Relaxed structures: SnO2

In SnO2, one O atom in 16 was replaced by P or As. All runs used one cell of 24 atoms, in which the atoms and the lattice relaxed.

SnO2 (Pbcn), relaxed in r2SCAN+D3(BJ):
{"group": "Pbcn", "cell": {"a": 4.722, "b": 5.729, "c": 5.227}, "sites": [["O", "8d", 0.2303, 0.107, 0.5786], ["Sn", "4c", 0, 0.1656, 0.25]]}

P substituting for O in SnO2 (Pbcn), 1 in 16, relaxed in r2SCAN:
24
Lattice="-4.8102 -0.1372 -5.4915 4.6335 0.0833 -5.3324 4.5875 -5.9047 0.0502" pbc="T T T"
Sn 2.088 -3.994 -9.454
Sn -0.249 -1.094 -9.432
O 3.495 -5.215 -8.576
O 3.179 -2.205 -8.598
O 1.106 -3.649 -7.699
O 0.714 -0.801 -7.49
Sn 4.579 -4.896 -6.771
Sn 2.227 -1.981 -6.761
O -1.451 -3.714 -5.882
O 3.361 -3.52 -5.89
O 3.507 -0.615 -5.779
O -1.788 -0.546 -5.747
P 1.456 -5.662 -5.081
O 1.175 -2.298 -4.965
O 5.523 -5.27 -4.941
O 5.728 -2.423 -4.9
Sn 2.408 -3.733 -4.007
Sn -0.053 -0.966 -4.006
O 3.553 -5.21 -3.043
O 3.354 -2.254 -2.996
O 1.196 -3.648 -2.304
O 1.054 -0.743 -2.32
Sn 4.615 -4.939 -1.35
Sn 2.15 -2.131 -1.295

P substituting for O in SnO2 (Pbcn), 1 in 16, relaxed in PBEsol:
24
Lattice="-4.8119 -0.1377 -5.5041 4.6356 0.079 -5.3449 4.592 -5.9204 0.0476" pbc="T T T"
Sn 2.093 -4.008 -9.477
Sn -0.25 -1.104 -9.456
O 3.51 -5.231 -8.606
O 3.18 -2.217 -8.622
O 1.108 -3.652 -7.72
O 0.708 -0.806 -7.508
Sn 4.578 -4.913 -6.786
Sn 2.23 -1.984 -6.778
O -1.446 -3.716 -5.893
O 3.362 -3.529 -5.902
O 3.511 -0.614 -5.791
O -1.779 -0.543 -5.762
P 1.467 -5.686 -5.095
O 5.528 -5.292 -4.956
O 1.17 -2.314 -4.982
O 5.722 -2.441 -4.919
Sn 2.408 -3.747 -4.016
Sn -0.049 -0.971 -4.011
O 3.545 -5.24 -3.044
O 3.365 -2.276 -2.996
O 1.185 -3.648 -2.316
O 1.073 -0.73 -2.33
Sn 4.622 -4.949 -1.354
Sn 2.148 -2.138 -1.299

P substituting for O in SnO2 (Pbcn), 1 in 16, relaxed in r2SCAN+D3(BJ):
24
Lattice="-4.79 -0.1355 -5.4789 4.6161 0.0796 -5.3219 4.5722 -5.8931 0.048" pbc="T T T"
Sn 2.083 -3.989 -9.435
Sn -0.244 -1.093 -9.413
O 3.483 -5.209 -8.559
O 3.169 -2.207 -8.583
O 1.102 -3.641 -7.683
O 0.714 -0.801 -7.475
Sn 4.56 -4.89 -6.755
Sn 2.22 -1.979 -6.749
O -1.436 -3.703 -5.867
O 3.352 -3.511 -5.876
O 3.492 -0.613 -5.768
O -1.764 -0.542 -5.733
P 1.457 -5.651 -5.073
O 1.166 -2.297 -4.958
O 5.508 -5.262 -4.932
O 5.704 -2.422 -4.892
Sn 2.397 -3.725 -3.998
Sn -0.055 -0.965 -4.001
O 3.536 -5.205 -3.037
O 3.346 -2.253 -2.989
O 1.189 -3.638 -2.299
O 1.056 -0.738 -2.319
Sn 4.599 -4.93 -1.349
Sn 2.145 -2.125 -1.292

As substituting for O in SnO2 (Pbcn), 1 in 16, relaxed in r2SCAN:
24
Lattice="-4.8182 -0.1541 -5.4906 4.655 0.0972 -5.3443 4.583 -5.9191 0.0422" pbc="T T T"
Sn 2.087 -4.016 -9.47
Sn -0.282 -1.122 -9.425
O 3.5 -5.231 -8.589
O 3.198 -2.212 -8.617
O 1.103 -3.665 -7.718
O 0.745 -0.795 -7.513
Sn 4.591 -4.914 -6.777
Sn 2.243 -1.991 -6.785
O -1.478 -3.755 -5.886
O 3.368 -3.528 -5.896
O -1.63 -0.616 -5.773
O 3.516 -0.622 -5.794
As 1.424 -5.665 -5.057
O 1.183 -2.287 -4.98
O 5.536 -5.276 -4.948
O 5.736 -2.412 -4.897
Sn 2.415 -3.69 -3.999
Sn -0.077 -0.971 -4.043
O 3.541 -5.216 -3.08
O 3.361 -2.254 -2.964
O 1.194 -3.656 -2.29
O 1.039 -0.75 -2.34
Sn 4.588 -4.947 -1.398
Sn 2.138 -2.121 -1.274

As substituting for O in SnO2 (Pbcn), 1 in 16, relaxed in PBEsol:
24
Lattice="-4.8197 -0.1544 -5.5011 4.6583 0.0945 -5.3561 4.5872 -5.9364 0.0399" pbc="T T T"
Sn 2.093 -4.03 -9.49
Sn -0.287 -1.134 -9.447
O 3.52 -5.245 -8.621
O 3.2 -2.224 -8.639
O 1.108 -3.669 -7.736
O 0.742 -0.798 -7.533
Sn 4.593 -4.932 -6.791
Sn 2.246 -1.995 -6.802
O -1.475 -3.757 -5.896
O 3.369 -3.538 -5.908
O -1.623 -0.612 -5.792
O 3.52 -0.621 -5.805
As 1.434 -5.692 -5.063
O 5.542 -5.298 -4.96
O 1.179 -2.302 -4.995
O 5.73 -2.429 -4.913
Sn 2.415 -3.703 -4.006
Sn -0.073 -0.976 -4.047
O 3.532 -5.247 -3.08
O 3.374 -2.277 -2.959
O 1.183 -3.657 -2.3
O 1.057 -0.737 -2.348
Sn 4.595 -4.957 -1.4
Sn 2.133 -2.128 -1.276

As substituting for O in SnO2 (Pbcn), 1 in 16, relaxed in r2SCAN+D3(BJ):
24
Lattice="-4.7992 -0.1498 -5.4757 4.6391 0.0912 -5.3318 4.5721 -5.9058 0.04" pbc="T T T"
Sn 2.085 -4.01 -9.446
Sn -0.276 -1.12 -9.401
O 3.488 -5.225 -8.565
O 3.191 -2.218 -8.598
O 1.1 -3.653 -7.699
O 0.751 -0.793 -7.498
Sn 4.575 -4.91 -6.757
Sn 2.238 -1.99 -6.771
O -1.464 -3.739 -5.869
O 3.362 -3.518 -5.879
O -1.593 -0.61 -5.759
O 3.503 -0.622 -5.781
As 1.427 -5.651 -5.053
O 1.177 -2.285 -4.971
O 5.529 -5.266 -4.936
O 5.715 -2.413 -4.885
Sn 2.402 -3.683 -3.988
Sn -0.078 -0.97 -4.038
O 3.527 -5.208 -3.075
O 3.355 -2.255 -2.955
O 1.187 -3.645 -2.282
O 1.04 -0.744 -2.34
Sn 4.572 -4.935 -1.396
Sn 2.133 -2.111 -1.27
